Relaxed structures: BeCdSe2

In BeCdSe2, one Se atom in 16 (site 1 of 2) was replaced by Sb, I or Bi. All runs used one cell of 32 atoms, in which the atoms and the lattice relaxed.

BeCdSe2 (Pna21), relaxed in r2SCAN:
{"group": "Pna2_1", "cell": {"a": 6.788, "b": 8.03, "c": 6.524}, "sites": [["Be", "4a", 0.0718, 0.8743, 0.0016], ["Cd", "4a", 0.0887, 0.3774, 0.0002], ["Se", "4a", 0.0535, 0.9017, 0.6575], ["Se", "4a", 0.1092, 0.3481, 0.5962]]}

Sb substituting for Se (site 1 of 2) in BeCdSe2 (Pna21), 1 in 16, spin-polarized, relaxed in r2SCAN:
32
Lattice="-6.7602 -0.0486 -6.6039 6.7571 0.0252 -6.6005 -0.045 -8.104 -6.6166" pbc="T T T"
Be -0.532 -5.23 -16.607
Se 0.706 -6.961 -15.892
Sb 0.292 -3.326 -15.401
Cd 0.536 -7.085 -13.239
Cd -2.782 -5.107 -13.246
Cd 3.911 -5.041 -13.218
Be 0.451 -3.024 -13.018
Se 2.641 -2.81 -12.506
Se -0.767 -1.226 -12.485
Se -3.775 -7.327 -12.177
Se 2.953 -7.3 -12.18
Se -0.407 -4.872 -12.091
Cd -3.951 -2.995 -10.049
Be -3.887 -7.122 -9.916
Be 2.828 -7.074 -9.914
Be -0.55 -5.075 -9.863
Cd 2.799 -3.027 -9.864
Cd -0.62 -1.035 -9.852
Se 0.691 -6.833 -9.255
Se -2.738 -5.274 -9.269
Se 4.077 -5.306 -9.295
Se 0.347 -3.281 -8.863
Se 3.818 -0.777 -8.874
Se -3.053 -0.815 -8.846
Cd 0.555 -7.147 -6.626
Be 0.457 -3.048 -6.619
Be -2.913 -1.041 -6.578
Be 3.866 -0.984 -6.61
Se 2.648 -2.814 -6.06
Se -0.737 -1.226 -6.021
Se -0.401 -4.885 -5.629
Cd -0.476 -0.943 -3.393

Sb substituting for Se (site 1 of 2) in BeCdSe2 (Pna21), 1 in 16, spin-polarized, relaxed in PBEsol:
32
Lattice="-6.7094 -0.0375 -6.5553 6.7085 0.018 -6.5541 -0.0331 -8.019 -6.5668" pbc="T T T"
Be -0.527 -5.168 -16.499
Se 0.711 -6.873 -15.772
Sb 0.298 -3.287 -15.28
Cd 0.55 -7.006 -13.142
Cd -2.745 -5.041 -13.15
Cd 3.893 -4.99 -13.131
Be 0.462 -2.989 -12.917
Se 2.633 -2.784 -12.413
Se -0.753 -1.205 -12.394
Se -3.736 -7.241 -12.087
Se 2.946 -7.223 -12.09
Se -0.392 -4.82 -12.001
Cd -3.943 -2.976 -9.963
Be -3.852 -7.037 -9.844
Be 2.816 -7.008 -9.844
Be -0.538 -5.025 -9.787
Cd 2.785 -2.998 -9.795
Cd -0.618 -1.021 -9.782
Se 0.696 -6.773 -9.19
Se -2.702 -5.217 -9.199
Se 4.06 -5.25 -9.223
Se 0.356 -3.244 -8.798
Se -3.032 -0.803 -8.783
Se 3.782 -0.768 -8.807
Cd 0.567 -7.068 -6.584
Be 0.467 -3.01 -6.57
Be 3.843 -0.978 -6.562
Be -2.887 -1.024 -6.536
Se 2.637 -2.788 -6.011
Se -0.728 -1.206 -5.98
Se -0.391 -4.83 -5.591
Cd -0.496 -0.948 -3.368

Sb substituting for Se (site 1 of 2) in BeCdSe2 (Pna21), 1 in 16, spin-polarized, relaxed in HSE06:
32
Lattice="-6.7631 -0.0524 -6.5965 6.7583 0.0316 -6.5914 -0.0521 -8.0927 -6.6068" pbc="T T T"
Be -0.547 -5.222 -16.581
Se 0.703 -6.945 -15.874
Sb 0.276 -3.327 -15.374
Cd 0.537 -7.077 -13.221
Cd -2.785 -5.099 -13.227
Cd 3.912 -5.029 -13.201
Be 0.448 -3.019 -12.998
Se 2.634 -2.8 -12.494
Se -0.772 -1.225 -12.474
Se -3.782 -7.32 -12.16
Se 2.95 -7.287 -12.163
Se -0.41 -4.863 -12.073
Cd -3.952 -2.986 -10.035
Be -3.893 -7.115 -9.902
Be 2.825 -7.061 -9.899
Cd 2.792 -3.021 -9.853
Be -0.555 -5.069 -9.848
Cd -0.621 -1.029 -9.841
Se -2.741 -5.269 -9.261
Se 4.071 -5.3 -9.283
Se 0.689 -6.822 -9.243
Se 3.818 -0.775 -8.862
Se 0.342 -3.277 -8.849
Se -3.053 -0.812 -8.835
Cd 0.552 -7.135 -6.613
Be 0.452 -3.043 -6.607
Be -2.918 -1.042 -6.571
Be 3.864 -0.981 -6.602
Se 2.64 -2.804 -6.053
Se -0.743 -1.226 -6.016
Se -0.405 -4.875 -5.616
Cd -0.481 -0.932 -3.393

I substituting for Se (site 1 of 2) in BeCdSe2 (Pna21), 1 in 16, relaxed in r2SCAN:
32
Lattice="-6.8045 0.0018 -6.6477 6.7481 -0.0202 -6.5892 -0.015 -8.139 -6.6298" pbc="T T T"
Be -0.61 -5.297 -16.664
Se 0.613 -7.006 -15.923
Cd 0.544 -7.134 -13.252
Cd -2.853 -5.091 -13.293
Cd 3.88 -5.113 -13.188
Be 0.446 -3.022 -12.977
Se -0.797 -1.222 -12.616
Se 2.608 -2.847 -12.51
Se 2.964 -7.4 -12.17
Se -3.798 -7.311 -12.17
Se -0.447 -4.883 -12.165
Cd -3.17 -2.978 -10.259
Be -3.954 -7.137 -9.925
Be 2.856 -7.106 -9.904
Be -0.577 -5.106 -9.881
Cd 2.729 -3.092 -9.855
Cd -0.792 -1.082 -9.923
Se 0.709 -6.842 -9.299
Se 4.086 -5.317 -9.3
Se -2.714 -5.412 -9.221
I -6.285 -3.248 -8.989
Se 0.278 -3.29 -8.866
Se 3.691 -0.826 -8.879
Se -3.176 -0.692 -8.766
Cd 0.607 -7.153 -6.658
Be 0.427 -3.072 -6.617
Be 3.826 -1.056 -6.627
Be -2.962 -0.98 -6.563
Se 2.604 -2.867 -6.09
Se -0.778 -1.245 -5.999
Se -0.406 -4.913 -5.618
Cd -0.692 -0.777 -3.417

I substituting for Se (site 1 of 2) in BeCdSe2 (Pna21), 1 in 16, relaxed in PBEsol:
32
Lattice="-6.769 -0.0238 -6.567 6.7406 -0.0082 -6.5376 -0.0234 -8.0811 -6.5719" pbc="T T T"
Be -0.599 -5.268 -16.51
Se 0.686 -6.903 -15.769
Cd 0.554 -7.089 -13.122
Cd -2.813 -5.088 -13.148
Cd 3.9 -5.076 -13.095
Be 0.47 -3.005 -12.837
Se 2.631 -2.834 -12.424
Se -0.782 -1.239 -12.425
Se -3.76 -7.313 -12.078
Se 2.965 -7.33 -12.077
Se -0.416 -4.855 -12.045
Cd -3.599 -3.043 -10
Be -3.904 -7.105 -9.847
Be 2.856 -7.076 -9.848
Be -0.526 -5.069 -9.801
Cd 2.756 -3.083 -9.783
Cd -0.649 -1.019 -9.783
Se 0.738 -6.8 -9.183
Se -2.666 -5.362 -9.178
Se 4.083 -5.315 -9.219
I -6.389 -3.212 -8.85
Se 0.308 -3.267 -8.797
Se -3.069 -0.778 -8.764
Se 3.69 -0.823 -8.774
Cd 0.592 -7.114 -6.559
Be 0.46 -3.051 -6.56
Be -2.92 -1.028 -6.535
Be 3.841 -1.032 -6.539
Se 2.627 -2.836 -6.001
Se -0.754 -1.252 -5.98
Se -0.398 -4.864 -5.573
Cd -0.741 -0.678 -3.435

I substituting for Se (site 1 of 2) in BeCdSe2 (Pna21), 1 in 16, relaxed in HSE06:
32
Lattice="-6.8078 -0.0035 -6.6339 6.7579 -0.0128 -6.5821 -0.0192 -8.1293 -6.6181" pbc="T T T"
Be -0.603 -5.278 -16.63
Se 0.634 -6.98 -15.896
Cd -2.853 -5.091 -13.271
Cd 0.547 -7.124 -13.225
Cd 3.892 -5.102 -13.166
Be 0.443 -3.016 -12.957
Se -0.801 -1.219 -12.585
Se 2.607 -2.841 -12.495
Se 2.968 -7.388 -12.153
Se -3.806 -7.312 -12.155
Se -0.45 -4.873 -12.143
Cd -3.192 -2.995 -10.245
Be -3.949 -7.136 -9.91
Be 2.863 -7.101 -9.892
Be -0.576 -5.094 -9.87
Cd -0.766 -1.053 -9.896
Cd 2.727 -3.088 -9.835
Se 0.717 -6.83 -9.288
Se 4.096 -5.316 -9.29
Se -2.706 -5.416 -9.206
I -6.308 -3.252 -8.953
Se 0.27 -3.28 -8.854
Se 3.7 -0.823 -8.865
Se -3.165 -0.711 -8.766
Cd 0.597 -7.143 -6.647
Be 0.422 -3.062 -6.606
Be 3.831 -1.05 -6.614
Be -2.966 -0.989 -6.555
Se 2.604 -2.859 -6.092
Se -0.783 -1.242 -5.99
Se -0.406 -4.898 -5.603
Cd -0.694 -0.769 -3.408

Bi substituting for Se (site 1 of 2) in BeCdSe2 (Pna21), 1 in 16, spin-polarized, relaxed in r2SCAN:
32
Lattice="-6.7686 -0.0671 -6.6262 6.755 0.0324 -6.6119 -0.0656 -8.1231 -6.6404" pbc="T T T"
Be -0.59 -5.3 -16.693
Se 0.681 -6.993 -15.945
Bi 0.253 -3.377 -15.416
Cd 0.514 -7.1 -13.286
Cd -2.792 -5.134 -13.293
Cd 3.885 -5.056 -13.263
Be 0.449 -3.02 -12.98
Se 2.639 -2.815 -12.518
Se -0.781 -1.229 -12.499
Se -3.796 -7.351 -12.218
Se 2.926 -7.316 -12.218
Se -0.425 -4.89 -12.11
Cd -3.962 -2.993 -10.101
Be -3.906 -7.147 -9.952
Be 2.799 -7.094 -9.944
Be -0.573 -5.095 -9.881
Cd 2.799 -3.027 -9.875
Cd -0.629 -1.049 -9.862
Se 0.668 -6.85 -9.278
Se -2.764 -5.289 -9.303
Se 4.047 -5.332 -9.326
Se 0.339 -3.3 -8.888
Se -3.063 -0.828 -8.87
Se 3.823 -0.774 -8.896
Cd 0.542 -7.168 -6.65
Be 0.45 -3.058 -6.644
Be -2.921 -1.049 -6.599
Be 3.861 -0.981 -6.63
Se 2.646 -2.819 -6.094
Se -0.741 -1.229 -6.055
Se -0.421 -4.904 -5.664
Cd -0.469 -0.926 -3.432

Bi substituting for Se (site 1 of 2) in BeCdSe2 (Pna21), 1 in 16, spin-polarized, relaxed in PBEsol:
32
Lattice="-6.7134 -0.0604 -6.5745 6.7049 0.0284 -6.5654 -0.0567 -8.0437 -6.5897" pbc="T T T"
Be -0.578 -5.25 -16.579
Se 0.687 -6.918 -15.822
Bi 0.254 -3.348 -15.288
Cd 0.524 -7.024 -13.186
Cd -2.756 -5.077 -13.195
Cd 3.863 -5.008 -13.171
Be 0.456 -2.986 -12.872
Se 2.63 -2.789 -12.426
Se -0.767 -1.207 -12.405
Se -3.756 -7.272 -12.126
Se 2.916 -7.243 -12.126
Se -0.413 -4.841 -12.015
Cd -3.946 -2.971 -10.02
Be -3.867 -7.07 -9.879
Be 2.784 -7.031 -9.875
Be -0.564 -5.047 -9.802
Cd 2.786 -2.999 -9.805
Cd -0.624 -1.039 -9.789
Se 4.027 -5.28 -9.256
Se 0.672 -6.79 -9.211
Se -2.734 -5.235 -9.231
Se 0.348 -3.267 -8.82
Se -3.04 -0.82 -8.804
Se 3.794 -0.766 -8.83
Cd 0.55 -7.093 -6.606
Be 0.457 -3.021 -6.593
Be -2.894 -1.034 -6.553
Be 3.838 -0.973 -6.582
Se 2.634 -2.793 -6.047
Se -0.731 -1.21 -6.011
Se -0.413 -4.851 -5.625
Cd -0.475 -0.929 -3.406

Bi substituting for Se (site 1 of 2) in BeCdSe2 (Pna21), 1 in 16, spin-polarized, relaxed in HSE06:
32
Lattice="-6.7716 -0.0684 -6.6176 6.7579 0.0375 -6.6033 -0.0695 -8.1112 -6.6295" pbc="T T T"
Be -0.599 -5.286 -16.665
Se 0.681 -6.973 -15.925
Bi 0.242 -3.373 -15.391
Cd 0.518 -7.091 -13.266
Cd -2.794 -5.124 -13.271
Cd 3.889 -5.043 -13.245
Be 0.447 -3.016 -12.964
Se 2.634 -2.804 -12.507
Se -0.784 -1.227 -12.489
Se -3.8 -7.342 -12.199
Se 2.928 -7.303 -12.2
Se -0.425 -4.879 -12.092
Cd -3.963 -2.985 -10.083
Be -3.909 -7.138 -9.937
Be 2.799 -7.081 -9.929
Be -0.573 -5.088 -9.866
Cd 2.794 -3.024 -9.865
Cd -0.628 -1.042 -9.852
Se 0.671 -6.839 -9.266
Se -2.762 -5.285 -9.293
Se 4.045 -5.325 -9.314
Se 0.336 -3.295 -8.873
Se -3.061 -0.823 -8.858
Se 3.821 -0.772 -8.884
Cd 0.542 -7.156 -6.637
Be 0.447 -3.052 -6.631
Be -2.925 -1.048 -6.591
Be 3.862 -0.978 -6.62
Se 2.64 -2.809 -6.083
Se -0.746 -1.228 -6.048
Se -0.424 -4.893 -5.651
Cd -0.479 -0.916 -3.43
